Relaxed structures: CsRbPb2Sn2O7

A uniaxial stress strained CsRbPb2Sn2O7 along [1-100]. Positive strain is tensile. The atoms and the rest of the lattice relaxed, so that the only stress is the imposed one.

CsRbPb2Sn2O7 (P3), +1% uniaxial strain along [1-100], relaxed in PBEsol (VASP) (doubtful: the cells may differ in a second way, such as a distortion that only some of them made, so their differences needn't come from the stated change):
13
Lattice="5.4062 0.018 -3.089 -5.3901 -0.0102 -3.0613 0.0234 8.6171 -0.0111" pbc="T T T"
Sn 0.037 6.249 -6.147
O 0.94 1.698 -4.567
O -0.629 6.818 -4.395
O -3.561 6.911 -3.411
Cs -1.804 0.765 -3.085
O 3.546 1.878 -3.08
Sn -5.368 2.367 -3.071
Pb 1.738 3.14 -3.104
Pb -1.875 5.502 -3.114
Rb 1.812 7.96 -3.117
O -4.964 4.297 -2.995
O 0.883 1.727 -1.639
O -1.286 6.725 -1.371

CsRbPb2Sn2O7 (P3), +2% uniaxial strain along [1-100], relaxed in PBEsol (VASP) (doubtful: the cells may differ in a second way, such as a distortion that only some of them made, so their differences needn't come from the stated change):
13
Lattice="5.4463 -0.0081 -3.0458 -5.4569 0.0096 -3.0642 -0.0144 8.5897 -0.0021" pbc="T T T"
O 0.912 1.845 -4.51
O -0.597 6.654 -4.291
O -3.616 6.851 -3.317
Sn -5.46 6.229 -3.063
Rb 1.765 7.922 -3.058
Cs -1.828 0.769 -3.049
O 3.58 1.76 -3.014
Pb 1.83 3.124 -2.973
Pb -1.892 5.485 -2.935
O 0.962 1.659 -1.575
O -1.272 6.885 -1.339
O 0.021 4.297 -0.473
Sn -0.007 2.371 -0.031

CsRbPb2Sn2O7 (P3), +3% uniaxial strain along [1-100], relaxed in PBEsol (VASP) (doubtful: the cells may differ in a second way, such as a distortion that only some of them made, so their differences needn't come from the stated change):
13
Lattice="5.4996 -0.0044 -3.0322 -5.5105 0.0067 -3.0513 -0.0088 8.5662 -0.0033" pbc="T T T"
O 0.901 1.845 -4.48
O -0.606 6.621 -4.265
O -3.66 6.835 -3.28
Rb 1.781 7.896 -3.057
Cs -1.845 0.769 -3.042
O 3.627 1.771 -3.019
Pb 1.854 3.118 -2.958
Sn -5.507 6.209 -3.05
Pb -1.922 5.47 -2.913
O 0.991 1.647 -1.562
O -1.281 6.869 -1.325
O 0.049 4.286 -0.499
Sn -0.006 2.363 -0.038

CsRbPb2Sn2O7 (P3), +3% uniaxial strain along [1-100], other dimensions held, relaxed in PBEsol (VASP) (doubtful: the cells may differ in a second way, such as a distortion that only some of them made, so their differences needn't come from the stated change):
13
Lattice="5.5051 0 -3.0858 -5.5051 0 -3.0858 0 8.694 0" pbc="T T T"
O 0.926 1.846 -4.569
O -0.613 6.749 -4.366
O -3.651 6.928 -3.327
Cs -1.844 0.765 -3.079
O 3.632 1.823 -3.051
Sn -5.494 6.282 -3.081
Rb 1.797 8.024 -3.097
Pb 1.831 3.131 -3.016
Pb -1.899 5.581 -2.986
O 0.948 1.693 -1.59
O -1.252 6.935 -1.354
O 0.115 4.346 -0.401
Sn -0.001 2.407 -0.027
